Crystal record: Sr2MgPBi (P4/mmm)

Sr2MgPBi was derived from Sr2CaPBi (P4/mmm) by replacing Ca by Mg.

How was it computed?
r2SCAN: meta-GGA DFT (VASP), gave the structure
PBEsol: plane-wave DFT (VASP), relaxed for itself
PET-MAD-S 1.6: machine-learned potential, relaxed for itself
TM: meta-GGA DFT (VASP), relaxed for itself

Computing times, on virtual CPUs of a shared AMD EPYC server
Method | k-points | One run
r2SCAN (VASP) | 7×7×7 | 4.8 min on 1 CPU
PBEsol (VASP) | 7×7×7 | 2 min on 1 CPU
TM (VASP) | 7×7×7 | 7.9 min on 8 CPUs
HSE06 (VASP) | 6×6×6 | 5 min on 16 CPUs
PET-MAD-S 1.6 | n/a | under 1 s on 1 CPU
One run is the wall time to compute the 5-atom cell from scratch, at fixed geometry with those k-points, plus any analysis of its bands, orbitals and charges, which differs between methods. HSE06 (VASP) takes its exact exchange from every second k-point along each axis.

A machine-learned potential finds that this structure, once disturbed, distorts and gains at least 84 meV per atom. The formation energy's elemental references include orthorhombic P. TM is Tao and Mo's meta-GGA, which comes from an expansion of the density matrix. The density of states is a broadened average over interpolated bands, and can be 20% or more from the value at the Fermi level itself.

Where are the atoms?
{"space_group": "P4/mmm (No. 123)", "abc_angstrom": [5.827, 5.827, 4.829], "angles": [90, 90, 90], "sites": [["P", "1b", 0, 0, 0.5], ["Mg", "1a", 0, 0, 0], ["Sr", "2e", 0, 0.5, 0.5], ["Bi", "1c", 0.5, 0.5, 0]]}

What does the calculation predict?
Formation energy (eV/atom): r2SCAN gives −0.924, PBEsol gives −0.773, PET-MAD-S 1.6 gives −0.919
Volume per atom (Å³): r2SCAN gives 32.79, PBEsol gives 31.91, PET-MAD-S 1.6 gives 32.70, TM gives 32.13
Bulk modulus (GPa): PET-MAD-S 1.6 gives 37
Density of states at E_F (states/eV per atom): r2SCAN gives 0.07, PBEsol gives 0.10, TM gives 0.10

It has no band gap in r2SCAN, and the states at the Fermi level are mainly Bi p.

What is known of its stability?
At 0 K, PET-MAD-S 1.6 finds it unstable, with imaginary vibration at the zone centre (down to 106i cm⁻¹).